Relaxed structures from a DFT study of interstitial Si in Sb2Te3 (R-3m)

They can include metastable forms and reference structures, such as a clean host or a free molecule. Learned potentials proposed many of the starting structures, and made any amorphous part.

A periodic cell (Sb38SiTe57, charge +3, atomic moments summing to 0.5 μB), relaxed in r2SCAN+rVV10:
96
Lattice="-4.2864 9.8991 -10.3073 -15.0026 3.7122 0 -4.2864 12.3739 10.3073" pbc="T T T"
Te -19.281 13.642 -10.268
Sb -12.911 12.335 -8.324
Sb -8.55 12.331 -8.298
Sb -17.158 12.389 -8.324
Te -12.855 14.823 -6.675
Te -8.594 14.839 -6.666
Te -4.275 7.437 -6.637
Te -15.011 11.136 -6.625
Te -10.71 11.14 -6.635
Te -6.404 11.139 -6.619
Te -17.149 14.856 -6.63
Te -6.443 6.205 -3.668
Te -12.863 9.936 -3.655
Te -8.594 9.914 -3.671
Te -4.294 9.917 -3.665
Te -15.022 13.638 -3.677
Te -10.74 13.649 -3.669
Te -6.44 13.622 -3.678
Te -17.171 17.372 -3.705
Te -12.873 17.366 -3.657
Te -10.724 6.197 -3.645
Te -17.139 9.93 -3.642
Te -8.547 17.345 -3.626
Sb -15.07 16.139 -2.096
Sb -8.568 4.946 -2.015
Sb -4.285 5.001 -2.009
Sb -10.712 8.68 -1.985
Sb -6.439 8.701 -1.989
Sb -17.161 12.39 -1.955
Sb -12.882 12.415 -2.013
Sb -8.586 12.401 -2.005
Sb -19.326 16.094 -1.992
Sb -10.707 16.14 -2.005
Sb -6.408 16.09 -1.985
Sb -17.177 19.862 -2.016
Sb -12.843 4.989 -1.919
Sb -14.964 8.73 -1.93
Sb -12.994 19.715 -1.798
Sb -8.386 19.756 -1.825
Te -6.446 11.17 -0.056
Te -10.707 3.721 0.013
Te -6.422 3.699 0.036
Te -2.144 3.786 0.028
Te -8.589 7.426 -0.01
Te -4.295 7.447 0.002
Te -12.861 7.454 0.024
Te -15.016 11.184 0.014
Te -10.749 11.165 -0.019
Te -17.142 14.893 -0.006
Te -12.903 14.9 0.027
Te -8.593 14.887 -0.028
Te -19.269 18.583 0.002
Te -15.05 18.56 0.016
Te -10.723 18.576 0.019
Te -21.392 22.27 0.007
Te -17.133 22.28 0.011
Te -12.856 22.29 0.03
Sb -6.465 5.971 1.845
Sb -8.699 9.85 1.79
Sb -4.264 9.896 1.789
Sb -10.924 13.716 1.8
Sb -6.446 13.729 1.802
Sb -17.06 17.388 1.946
Sb -15.005 6.197 1.998
Sb -10.751 6.187 1.993
Sb -12.923 9.921 1.977
Sb -15.052 13.639 1.986
Sb -8.604 17.347 1.987
Sb -12.863 17.394 2.007
Sb -19.242 21.014 2.039
Sb -10.705 21.041 1.993
Sb -14.979 21.094 1.979
Sb -17.165 9.964 2.052
Te -10.727 8.69 3.614
Te -6.444 8.733 3.613
Te -12.884 12.432 3.623
Te -8.554 12.38 3.616
Te -19.35 16.091 3.625
Te -10.748 16.107 3.624
Te -6.437 16.095 3.624
Te -15.007 8.693 3.686
Te -17.196 12.427 3.652
Te -15.003 16.127 3.666
Te -17.117 19.822 3.674
Te -12.86 19.838 3.685
Si -6.47 11.155 4.437
Te -15.003 11.176 6.64
Te -10.711 11.144 6.655
Te -17.125 14.869 6.707
Te -12.838 14.858 6.655
Te -8.554 14.905 6.693
Te -19.281 18.623 6.704
Te -6.481 11.161 6.928
Sb -10.68 13.56 8.313
Sb -14.963 13.662 8.366
Sb -6.38 13.859 8.477

A periodic cell (Sb38SiTe57, charge +2), relaxed in r2SCAN+rVV10:
96
Lattice="-4.2864 9.8991 -10.3073 -15.0026 3.7122 0 -4.2864 12.3739 10.3073" pbc="T T T"
Te -4.291 9.903 -10.273
Sb -17.162 12.373 -8.312
Sb -12.879 12.359 -8.303
Sb -6.416 8.669 -8.249
Sb -8.575 12.402 -8.246
Te -4.273 7.411 -6.579
Te -15.013 11.142 -6.601
Te -10.729 11.162 -6.577
Te -6.412 11.167 -6.583
Te -17.139 14.864 -6.626
Te -12.879 14.854 -6.628
Te -8.603 14.895 -6.597
Te -10.74 6.164 -3.708
Te -6.428 6.17 -3.711
Te -17.145 9.906 -3.685
Te -12.881 9.922 -3.708
Te -8.578 9.902 -3.726
Te -4.277 9.905 -3.718
Te -6.422 13.636 -3.715
Te -15.03 13.655 -3.696
Te -10.724 13.654 -3.689
Te -17.125 17.354 -3.699
Te -8.563 17.329 -3.646
Te -12.845 17.398 -3.577
Sb -12.874 4.946 -1.97
Sb -8.579 4.923 -2.046
Sb -4.28 4.975 -1.983
Sb -14.996 8.674 -1.977
Sb -10.737 8.661 -2.041
Sb -6.441 8.657 -2.028
Sb -17.184 12.379 -1.996
Sb -12.888 12.415 -2.034
Sb -8.574 12.376 -2.029
Sb -19.284 16.108 -2.043
Sb -15.061 16.101 -1.969
Sb -6.427 16.08 -1.967
Sb -10.634 16.075 -1.91
Sb -17.171 19.788 -1.926
Sb -8.52 19.774 -1.908
Sb -12.84 19.802 -1.654
Te -8.581 7.384 -0.074
Te -10.752 11.161 -0.071
Te -6.408 11.16 -0.066
Te -10.717 3.705 0.012
Te -6.434 3.712 0.009
Te -2.151 3.725 0.003
Te -12.863 7.429 -0.019
Te -4.294 7.444 -0.009
Te -15.014 11.15 0.007
Te -8.559 14.841 -0.006
Te -17.159 14.865 0.01
Te -12.879 14.859 0.033
Te -19.279 18.552 0.016
Te -21.428 22.268 0.017
Te -17.149 22.264 0.031
Te -15.032 18.543 0.09
Te -10.687 18.543 0.096
Te -12.86 22.319 0.089
Sb -8.599 9.899 1.67
Sb -10.723 6.127 1.938
Sb -12.922 9.926 1.927
Sb -4.264 9.921 1.948
Sb -10.802 13.626 1.939
Sb -6.471 6.132 1.951
Sb -14.998 6.195 1.986
Sb -17.172 9.932 2
Sb -15.009 13.622 1.997
Sb -6.377 13.601 1.993
Sb -19.262 21.04 2.018
Sb -15.002 21.051 2.047
Sb -17.155 17.313 2.067
Sb -12.865 17.33 2.054
Sb -8.551 17.288 2.058
Te -10.662 8.7 3.593
Te -6.504 8.683 3.601
Te -8.59 12.303 3.6
Te -15 8.688 3.676
Te -17.179 12.387 3.692
Te -12.874 12.368 3.672
Te -6.409 16.048 3.721
Te -19.315 16.064 3.723
Te -15.016 16.071 3.741
Te -10.714 16.05 3.714
Te -17.164 19.805 3.739
Te -12.862 19.808 3.746
Si -8.563 9.893 5.157
Te -14.978 11.127 6.641
Te -17.159 14.824 6.649
Te -12.84 14.804 6.614
Te -8.563 14.851 6.648
Te -19.306 18.555 6.645
Te -10.65 11.116 6.723
Te -6.491 11.097 6.735
Sb -14.988 13.587 8.33
Sb -10.684 13.657 8.366
Sb -6.434 13.68 8.389

A periodic cell (Sb38SiTe57, charge +4), relaxed in r2SCAN+rVV10:
96
Lattice="-4.2864 9.8991 -10.3073 -15.0026 3.7122 0 -4.2864 12.3739 10.3073" pbc="T T T"
Sb -12.888 12.339 -8.32
Sb -17.134 12.4 -8.322
Sb -8.523 12.356 -8.295
Te -12.853 14.835 -6.67
Te -8.595 14.847 -6.652
Te -4.272 7.448 -6.617
Te -15.002 11.144 -6.602
Te -6.396 11.148 -6.61
Te -10.696 11.162 -6.617
Te -17.144 14.864 -6.626
Te -17.172 17.369 -3.762
Te -10.714 6.201 -3.699
Te -6.433 6.199 -3.729
Te -17.14 9.929 -3.695
Te -12.855 9.936 -3.713
Te -8.58 9.913 -3.721
Te -4.29 9.913 -3.71
Te -15.019 13.635 -3.734
Te -10.734 13.645 -3.724
Te -6.44 13.621 -3.732
Te -8.546 17.345 -3.677
Te -12.875 17.353 -3.714
Sb -8.575 4.941 -2.059
Sb -4.293 4.988 -2.063
Sb -12.892 12.41 -2.052
Sb -15.086 16.134 -2.148
Sb -17.187 19.856 -2.05
Sb -12.837 4.983 -1.954
Sb -14.961 8.734 -1.966
Sb -10.719 8.676 -2.029
Sb -6.444 8.688 -2.028
Sb -17.165 12.375 -1.998
Sb -8.598 12.392 -2.044
Sb -19.35 16.084 -2.028
Sb -10.705 16.132 -2.045
Sb -6.414 16.083 -2.03
Sb -12.894 19.768 -1.934
Sb -8.337 19.728 -1.83
Te -6.441 11.166 -0.078
Te -14.98 3.742 0.018
Te -10.7 3.722 -0.013
Te -6.424 3.689 0.013
Te -2.134 3.802 0.008
Te -8.589 7.429 -0.026
Te -4.283 7.449 -0.014
Te -12.856 7.458 -0.006
Te -15.014 11.19 0
Te -10.75 11.166 -0.033
Te -17.141 14.888 -0.017
Te -12.912 14.911 0.004
Te -8.584 14.888 -0.04
Te -19.276 18.587 -0.006
Te -15.004 18.588 -0.002
Te -10.725 18.584 -0.013
Te -21.367 22.261 -0.01
Te -17.123 22.277 -0.008
Te -12.853 22.289 -0.002
Sb -6.448 5.965 1.807
Sb -8.712 9.852 1.772
Sb -4.237 9.889 1.765
Sb -10.937 13.74 1.766
Sb -6.442 13.751 1.782
Sb -16.977 17.428 1.85
Sb -14.981 6.21 1.985
Sb -10.735 6.185 1.97
Sb -12.916 9.931 1.967
Sb -15.039 13.651 1.982
Sb -12.816 17.417 2.014
Sb -8.576 17.361 1.993
Sb -14.936 21.124 1.978
Sb -10.678 21.061 1.996
Sb -17.142 9.98 2.057
Sb -19.211 21.03 2.054
Te -10.732 8.685 3.619
Te -6.451 8.74 3.64
Te -12.881 12.436 3.637
Te -8.555 12.38 3.641
Te -10.73 16.112 3.645
Te -6.434 16.105 3.64
Te -15.006 8.696 3.7
Te -17.185 12.429 3.665
Te -19.376 16.085 3.674
Te -15.006 16.152 3.657
Te -17.098 19.806 3.673
Te -12.839 19.855 3.703
Si -6.485 11.151 4.397
Te -10.719 11.128 6.598
Te -14.995 11.175 6.588
Te -12.833 14.859 6.596
Te -8.553 14.885 6.636
Te -17.106 14.865 6.653
Te -19.277 18.632 6.654
Te -6.375 11.207 6.889
Sb -10.693 13.55 8.278
Sb -14.952 13.652 8.335
Sb -6.376 13.894 8.467

A periodic cell (Sb38SiTe57), relaxed in r2SCAN+rVV10:
96
Lattice="-4.2864 9.8991 -10.3073 -15.0026 3.7122 0 -4.2864 12.3739 10.3073" pbc="T T T"
Sb -17.152 12.322 -8.398
Sb -12.871 12.366 -8.355
Sb -8.547 12.214 -8.346
Te -4.281 7.378 -6.688
Te -15.016 11.125 -6.663
Te -10.724 11.076 -6.665
Te -6.445 11.078 -6.645
Te -17.168 14.849 -6.613
Te -12.898 14.883 -6.649
Te -8.59 15.08 -6.369
Si -8.531 16.186 -4.004
Te -10.853 13.393 -3.784
Te -6.319 13.384 -3.783
Te -12.791 17.361 -3.831
Te -10.717 6.222 -3.687
Te -6.418 6.178 -3.683
Te -8.589 9.845 -3.683
Te -17.15 9.904 -3.669
Te -12.925 9.89 -3.677
Te -4.279 9.871 -3.691
Te -15.042 13.626 -3.737
Te -17.108 17.347 -3.723
Sb -10.609 15.877 -2.379
Sb -6.459 15.886 -2.372
Sb -14.923 16.093 -2.057
Sb -12.833 19.781 -2.058
Sb -8.547 4.919 -1.979
Sb -6.42 8.627 -1.969
Sb -10.78 8.677 -2.018
Sb -8.584 12.265 -1.956
Sb -17.157 12.377 -1.984
Sb -12.936 12.374 -1.98
Sb -19.203 16.052 -1.999
Sb -17.151 19.815 -2.033
Sb -4.298 4.982 -1.941
Sb -12.817 5.076 -1.934
Sb -15.052 8.678 -1.911
Sb -8.565 20.033 -1.822
Te -10.79 11.195 -0.103
Te -6.438 11.156 -0.076
Te -8.557 14.846 -0.079
Te -12.796 14.906 -0.108
Te -14.994 18.585 -0.074
Te -10.687 18.57 -0.094
Te -21.441 22.272 -0.063
Te -10.709 3.742 0.01
Te -6.442 3.721 -0.017
Te -8.588 7.411 0.002
Te -4.286 7.459 0
Te -17.064 14.874 -0.047
Te -19.266 18.563 -0.036
Te -17.15 22.293 -0.022
Te -12.87 22.325 0.043
Te -2.178 3.819 0.103
Te -15.004 3.869 0.084
Te -12.881 7.524 0.073
Te -15.051 11.158 0.056
Sb -8.668 9.953 1.842
Sb -6.542 6.28 1.934
Sb -4.224 9.972 1.895
Sb -6.45 13.642 1.878
Sb -14.86 13.704 1.878
Sb -10.677 13.657 1.877
Sb -12.874 17.324 1.94
Sb -8.577 17.294 1.897
Sb -17.193 17.37 1.875
Sb -10.69 20.932 1.886
Sb -19.307 21.034 1.922
Sb -10.793 6.199 2.013
Sb -12.883 9.955 2.041
Sb -15.043 20.984 1.951
Sb -15.021 6.235 2.058
Sb -17.08 10.039 2.068
Te -6.58 8.794 3.481
Te -8.569 12.405 3.591
Te -17.007 12.568 3.584
Te -19.28 16.127 3.612
Te -14.962 16.136 3.624
Te -10.7 16.097 3.614
Te -6.44 16.088 3.618
Te -17.186 19.799 3.642
Te -12.86 19.778 3.629
Te -10.713 8.731 3.666
Te -12.809 12.463 3.662
Te -14.984 8.77 3.761
Te -4.44 8.721 5.952
Te -15.025 11.193 6.542
Te -10.713 11.175 6.594
Te -12.857 14.867 6.607
Te -8.578 14.915 6.635
Te -6.44 11.376 6.747
Te -17.109 15.053 6.725
Te -19.303 18.627 6.672
Sb -15.046 13.638 8.35
Sb -10.753 13.658 8.3
Sb -6.472 13.784 8.398

A periodic cell (Sb38SiTe57, charge +3, atomic moments summing to 0.5 μB), relaxed in r2SCAN+rVV10:
96
Lattice="-4.2864 9.8991 -10.3073 -15.0026 3.7122 0 -4.2864 12.3739 10.3073" pbc="T T T"
Te -19.278 13.639 -10.271
Sb -12.895 12.343 -8.312
Sb -17.144 12.396 -8.306
Sb -8.548 12.35 -8.274
Te -4.281 7.443 -6.6
Te -15.008 11.14 -6.594
Te -10.714 11.149 -6.602
Te -6.41 11.145 -6.589
Te -12.86 14.836 -6.645
Te -17.15 14.864 -6.605
Te -8.6 14.853 -6.625
Te -17.164 17.367 -3.75
Te -10.722 6.197 -3.682
Te -6.437 6.197 -3.71
Te -17.145 9.927 -3.676
Te -12.864 9.935 -3.685
Te -8.586 9.914 -3.699
Te -4.295 9.914 -3.69
Te -15.026 13.633 -3.72
Te -10.733 13.644 -3.704
Te -6.438 13.626 -3.713
Te -8.551 17.346 -3.657
Te -12.879 17.367 -3.688
Sb -15.08 16.126 -2.113
Sb -8.58 4.939 -2.035
Sb -4.295 4.985 -2.037
Sb -10.726 8.674 -2.002
Sb -6.449 8.685 -2.007
Sb -17.171 12.383 -1.973
Sb -12.894 12.41 -2.026
Sb -8.597 12.397 -2.023
Sb -19.333 16.094 -2.008
Sb -10.715 16.128 -2.021
Sb -6.415 16.085 -2
Sb -17.187 19.85 -2.028
Sb -12.853 4.98 -1.941
Sb -14.98 8.728 -1.943
Sb -12.979 19.725 -1.828
Sb -8.377 19.733 -1.822
Te -6.438 11.168 -0.055
Te -10.708 3.722 0.008
Te -6.427 3.696 0.029
Te -2.143 3.792 0.029
Te -8.591 7.424 -0.009
Te -4.289 7.442 -0.003
Te -12.863 7.455 0.015
Te -15.018 11.186 0.015
Te -10.753 11.166 -0.021
Te -17.144 14.895 -0.006
Te -12.907 14.905 0.018
Te -8.59 14.888 -0.024
Te -19.271 18.585 0.003
Te -15.041 18.566 0.017
Te -10.729 18.575 0.02
Te -21.38 22.265 0.013
Te -17.129 22.278 0.003
Te -12.865 22.293 0.03
Sb -8.694 9.86 1.803
Sb -4.251 9.89 1.801
Sb -10.918 13.725 1.817
Sb -6.447 13.735 1.822
Sb -6.456 5.987 1.859
Sb -14.995 6.207 2.008
Sb -10.74 6.189 1.991
Sb -12.911 9.928 1.985
Sb -15.045 13.649 1.998
Sb -17.059 17.386 1.966
Sb -12.851 17.398 2.027
Sb -8.59 17.352 2.012
Sb -14.968 21.096 1.999
Sb -10.696 21.051 2.013
Sb -17.156 9.972 2.065
Sb -19.231 21.024 2.053
Te -10.731 8.689 3.647
Te -6.447 8.718 3.64
Te -8.57 12.392 3.641
Te -15.011 8.697 3.716
Te -17.187 12.427 3.684
Te -12.883 12.433 3.658
Te -19.358 16.09 3.678
Te -15.018 16.133 3.698
Te -10.743 16.106 3.664
Te -6.436 16.102 3.664
Te -17.123 19.809 3.709
Te -12.857 19.841 3.719
Si -6.491 11.144 4.458
Te -10.711 11.136 6.623
Te -15.002 11.173 6.605
Te -12.84 14.856 6.613
Te -8.55 14.881 6.643
Te -17.121 14.863 6.67
Te -19.286 18.624 6.675
Te -6.426 11.171 6.952
Sb -14.968 13.647 8.349
Sb -10.696 13.561 8.295
Sb -6.396 13.862 8.476

A periodic cell (Sb38SiTe57, charge +2), relaxed in r2SCAN+rVV10:
96
Lattice="-4.2864 9.8991 -10.3073 -15.0026 3.7122 0 -4.2864 12.3739 10.3073" pbc="T T T"
Sb -17.137 12.349 -8.363
Sb -12.86 12.301 -8.397
Sb -8.614 12.334 -8.371
Te -12.793 14.881 -6.771
Te -14.977 11.123 -6.686
Te -10.705 11.125 -6.686
Te -6.437 11.18 -6.664
Te -17.14 14.848 -6.69
Te -4.25 7.432 -6.635
Si -10.7 16.204 -5.12
Te -10.735 6.193 -3.696
Te -6.429 6.173 -3.706
Te -17.118 9.885 -3.7
Te -12.887 9.931 -3.688
Te -8.574 9.932 -3.675
Te -4.282 9.908 -3.698
Te -14.968 13.638 -3.68
Te -6.41 13.624 -3.627
Te -17.124 17.303 -3.639
Te -12.736 17.255 -3.552
Te -8.627 17.266 -3.553
Te -10.707 13.705 -3.55
Sb -10.726 8.691 -2.053
Sb -17.131 12.37 -2.058
Sb -12.82 4.944 -1.973
Sb -8.567 4.937 -2.044
Sb -4.271 4.937 -2.023
Sb -6.422 8.641 -2.013
Sb -15.005 8.654 -1.981
Sb -12.901 12.372 -1.977
Sb -19.296 16.064 -1.973
Sb -17.094 19.767 -1.969
Sb -8.484 12.364 -1.929
Sb -15.052 16.056 -1.91
Sb -6.326 16.06 -1.888
Sb -12.777 19.849 -1.918
Sb -8.55 19.86 -1.939
Sb -10.676 16.059 -1.627
Te -6.432 3.654 -0.098
Te -8.613 7.435 -0.104
Te -4.256 7.43 -0.089
Te -10.704 3.696 -0.031
Te -2.139 3.71 -0.04
Te -12.852 7.416 -0.024
Te -15.013 11.14 -0.02
Te -10.717 11.129 0.007
Te -6.414 11.119 -0.027
Te -17.115 14.828 -0.017
Te -19.277 18.54 -0.016
Te -14.98 18.541 0.023
Te -21.428 22.258 0.021
Te -17.132 22.257 -0.002
Te -12.845 22.262 -0.014
Te -12.876 14.816 0.068
Te -8.509 14.805 0.088
Te -10.687 18.595 0.09
Sb -6.474 6.172 1.63
Sb -15.024 6.192 1.94
Sb -10.765 6.154 1.911
Sb -17.124 9.884 1.9
Sb -12.874 9.872 1.936
Sb -8.695 9.89 1.875
Sb -4.226 9.892 1.933
Sb -19.301 21.01 1.948
Sb -6.405 13.548 2.025
Sb -15.014 13.557 2.037
Sb -10.721 13.602 1.999
Sb -17.091 17.309 1.987
Sb -12.839 17.31 1.998
Sb -8.547 17.301 2.024
Sb -15.011 20.998 1.95
Sb -10.709 21.035 2.02
Te -4.37 4.99 3.538
Te -6.42 8.554 3.521
Te -10.731 8.63 3.601
Te -15.012 8.65 3.618
Te -8.563 12.316 3.641
Te -17.133 19.784 3.642
Te -17.171 12.323 3.659
Te -12.861 12.324 3.671
Te -19.232 16.025 3.659
Te -6.388 16.048 3.671
Te -15.009 16.068 3.677
Te -10.698 16.066 3.688
Te -12.853 19.803 3.663
Te -10.668 11.072 6.649
Te -12.872 14.81 6.62
Te -8.558 14.818 6.62
Te -19.268 18.556 6.642
Te -14.982 11.104 6.68
Te -6.417 11.141 6.668
Te -17.144 14.825 6.665
Sb -10.691 13.577 8.274
Sb -6.383 13.635 8.325
Sb -14.976 13.599 8.352
Te -19.28 16.073 10.283

A periodic cell (Sb20SiTe30, charge +2), relaxed in r2SCAN+rVV10:
51
Lattice="10.7161 -3.7122 0 -4.2864 2.4748 -10.3073 0 14.8487 0" pbc="T T T"
Te 0.023 2.449 -10.266
Te 4.247 9.888 -10.262
Te 6.445 -1.219 -10.203
Te 4.327 2.443 -10.216
Te -2.133 6.159 -10.224
Te 2.186 6.162 -10.219
Te 2.141 13.55 -10.229
Sb 0 4.899 -8.38
Sb 2.172 1.166 -8.322
Sb 6.435 1.208 -8.27
Sb 6.416 8.666 -8.284
Sb 4.3 12.378 -8.31
Sb 4.256 4.8 -8.202
Sb -2.17 8.593 -8.17
Sb 2.181 8.598 -8.186
Sb 0.031 12.365 -8.231
Sb -2.118 16.117 -8.169
Te 4.286 -0.02 -6.585
Te 2.125 3.611 -6.633
Te -2.113 3.698 -6.572
Te -0.027 7.395 -6.555
Te 4.278 7.418 -6.589
Te 2.128 11.129 -6.576
Te 6.459 11.136 -6.604
Te -2.252 11.156 -6.598
Te 0.014 14.811 -6.577
Te 6.406 3.689 -6.509
Te 2.22 5.638 -3.771
Sb 2.091 8.609 -3.653
Te 4.622 10.056 -3.74
Te -0.377 10.181 -3.713
Te 6.512 -1.205 -3.63
Te -0.005 2.377 -3.608
Te 4.374 2.353 -3.613
Te 8.634 2.434 -3.626
Te 6.372 6.148 -3.637
Te 8.593 9.935 -3.584
Te 2.164 13.596 -3.601
Sb 0.01 4.855 -1.974
Sb 8.488 4.992 -1.958
Sb 4.362 12.437 -1.991
Sb 8.579 -2.472 -1.894
Sb 2.174 1.196 -1.886
Sb 6.496 1.235 -1.891
Sb 4.313 4.795 -1.936
Sb 6.47 8.663 -1.896
Sb -0.053 12.44 -1.875
Si 2.128 8.635 -1.015
Te 4.166 7.447 -0.061
Te 0.076 7.461 -0.05
Te 2.174 11.021 -0.048

A periodic cell (Sb38SiTe57, charge +2), relaxed in r2SCAN+rVV10:
96
Lattice="-4.2864 9.8991 -10.3073 -15.0026 3.7122 0 -4.2864 12.3739 10.3073" pbc="T T T"
Te -4.324 9.913 -10.259
Sb -8.585 12.32 -8.346
Sb -17.199 12.379 -8.332
Sb -12.885 12.361 -8.312
Te -6.44 11.13 -6.654
Te -12.846 14.846 -6.652
Te -17.233 14.884 -6.712
Te -8.529 14.898 -6.681
Te -4.303 7.414 -6.636
Te -15.036 11.143 -6.642
Te -10.732 11.133 -6.632
Te -12.901 9.384 -3.792
Te -15.439 13.858 -3.814
Te -10.339 13.879 -3.79
Te -17.177 9.87 -3.666
Te -8.602 9.9 -3.678
Sb -12.896 12.353 -3.703
Te -12.858 17.353 -3.657
Te -10.698 6.1 -3.617
Te -6.478 6.183 -3.65
Te -4.355 9.888 -3.64
Te -6.342 13.629 -3.629
Te -17.19 17.407 -3.614
Te -8.531 17.429 -3.619
Sb -4.297 4.969 -1.98
Sb -15.049 8.54 -1.979
Sb -10.703 8.587 -2.012
Sb -6.47 8.665 -1.976
Sb -17.242 12.381 -1.995
Sb -8.487 12.441 -2.009
Sb -15.047 16.172 -2.007
Sb -10.616 16.178 -1.97
Sb -12.846 19.796 -1.965
Sb -12.839 4.935 -1.91
Sb -8.537 4.931 -1.925
Sb -19.276 16.09 -1.91
Sb -6.386 16.13 -1.924
Sb -8.567 19.839 -1.913
Sb -17.127 19.861 -1.939
Si -12.873 12.365 -1.066
Te -14.908 11.167 -0.107
Te -10.813 11.198 -0.147
Te -12.857 14.73 -0.138
Te -10.732 3.704 0.036
Te -6.432 3.703 0.036
Te -2.212 3.715 -0.007
Te -12.874 7.423 0.022
Te -8.594 7.416 0.033
Te -4.328 7.418 -0.03
Te -6.452 11.128 0.005
Te -17.133 14.796 -0.005
Te -8.576 14.859 -0.008
Te -19.299 18.56 0.008
Te -15.003 18.569 0.015
Te -10.739 18.581 0.034
Te -21.448 22.282 0.025
Te -17.161 22.29 0.046
Te -12.894 22.265 0.046
Sb -15.053 6.185 1.915
Sb -10.755 6.156 1.945
Sb -6.478 6.15 1.905
Sb -4.304 9.927 1.894
Sb -6.439 13.609 1.944
Sb -17.177 17.293 1.897
Sb -15.066 21.035 1.944
Sb -17.216 9.885 1.979
Sb -8.576 17.331 1.958
Sb -19.316 21.018 1.987
Sb -10.715 21.037 1.979
Sb -8.554 9.849 2.085
Sb -12.871 9.853 2.059
Sb -15.043 13.611 2.054
Sb -10.704 13.622 2.054
Sb -12.882 17.38 2.071
Te -15.019 8.687 3.635
Te -6.45 8.676 3.632
Te -17.162 12.39 3.646
Te -19.301 16.072 3.61
Te -6.446 16.067 3.646
Te -17.17 19.692 3.592
Te -10.73 8.634 3.695
Te -12.849 12.366 3.703
Te -8.58 12.39 3.676
Te -15.04 16.065 3.662
Te -10.717 16.071 3.679
Te -12.889 19.761 3.674
Te -6.441 11.142 6.677
Te -14.999 11.168 6.681
Te -10.722 11.156 6.668
Te -12.869 14.848 6.681
Te -8.606 14.836 6.659
Te -17.157 14.853 6.703
Te -19.339 18.476 6.685
Sb -14.992 13.631 8.353
Sb -10.707 13.616 8.35
Sb -6.476 13.602 8.357

A periodic cell (Sb38SiTe57, charge +2), relaxed in r2SCAN+rVV10:
96
Lattice="-4.2864 9.8991 -10.3073 -15.0026 3.7122 0 -4.2864 12.3739 10.3073" pbc="T T T"
Te -4.317 9.908 -10.261
Sb -8.576 12.335 -8.349
Sb -17.18 12.393 -8.312
Sb -12.868 12.367 -8.306
Te -17.235 14.895 -6.668
Te -8.503 14.909 -6.686
Te -4.306 7.421 -6.612
Te -15.022 11.135 -6.613
Te -10.726 11.124 -6.621
Te -6.453 11.137 -6.622
Te -12.869 14.862 -6.632
Te -12.893 9.419 -3.792
Te -15.41 13.837 -3.813
Te -10.31 13.884 -3.817
Te -6.47 6.167 -3.669
Te -17.18 9.873 -3.693
Te -8.599 9.89 -3.692
Te -4.372 9.894 -3.673
Sb -12.855 12.374 -3.725
Te -6.358 13.632 -3.663
Te -12.865 17.344 -3.682
Te -17.192 17.39 -3.656
Te -8.542 17.409 -3.652
Te -10.707 6.098 -3.649
Sb -4.311 4.947 -1.98
Sb -15.069 8.551 -1.992
Sb -10.72 8.569 -2.006
Sb -6.482 8.653 -1.981
Sb -17.259 12.383 -2.004
Sb -8.495 12.428 -2.011
Sb -15.068 16.156 -2.011
Sb -10.642 16.171 -1.969
Sb -17.145 19.837 -1.951
Sb -12.86 19.789 -1.972
Sb -12.86 4.919 -1.928
Sb -8.56 4.917 -1.935
Sb -19.299 16.085 -1.929
Sb -6.412 16.12 -1.942
Sb -8.577 19.825 -1.93
Si -12.849 12.378 -1.081
Te -14.9 11.191 -0.134
Te -10.8 11.19 -0.131
Te -12.856 14.748 -0.121
Te -10.736 3.704 0.034
Te -6.439 3.704 0.03
Te -2.206 3.708 -0.005
Te -12.886 7.424 0.016
Te -8.596 7.413 0.038
Te -4.326 7.414 -0.017
Te -6.451 11.126 0.005
Te -17.145 14.804 -0.008
Te -8.577 14.857 -0.004
Te -19.304 18.557 0.01
Te -15.007 18.565 0.016
Te -10.735 18.577 0.03
Te -21.443 22.283 0.027
Te -17.162 22.286 0.038
Te -12.892 22.261 0.043
Sb -15.043 6.187 1.934
Sb -10.754 6.168 1.948
Sb -6.466 6.169 1.917
Sb -4.296 9.928 1.913
Sb -17.164 17.304 1.924
Sb -15.046 21.026 1.944
Sb -17.188 9.898 1.976
Sb -6.423 13.62 1.969
Sb -8.555 17.342 1.972
Sb -19.3 21.028 1.993
Sb -10.713 21.045 1.992
Sb -12.868 9.868 2.059
Sb -8.548 9.861 2.094
Sb -15.035 13.619 2.057
Sb -10.691 13.628 2.065
Sb -12.867 17.373 2.085
Te -19.299 16.073 3.648
Te -17.167 19.707 3.625
Te -10.743 8.65 3.714
Te -15.021 8.684 3.666
Te -6.448 8.671 3.668
Te -17.166 12.391 3.669
Te -12.865 12.375 3.723
Te -8.579 12.385 3.71
Te -15.035 16.074 3.696
Te -10.711 16.078 3.707
Te -6.443 16.079 3.683
Te -12.886 19.765 3.699
Te -10.726 11.147 6.647
Te -6.439 11.13 6.648
Te -15.002 11.158 6.645
Te -12.868 14.841 6.649
Te -8.6 14.828 6.633
Te -17.163 14.846 6.659
Te -19.344 18.479 6.656
Sb -15.009 13.619 8.327
Sb -10.722 13.604 8.344
Sb -6.482 13.589 8.344
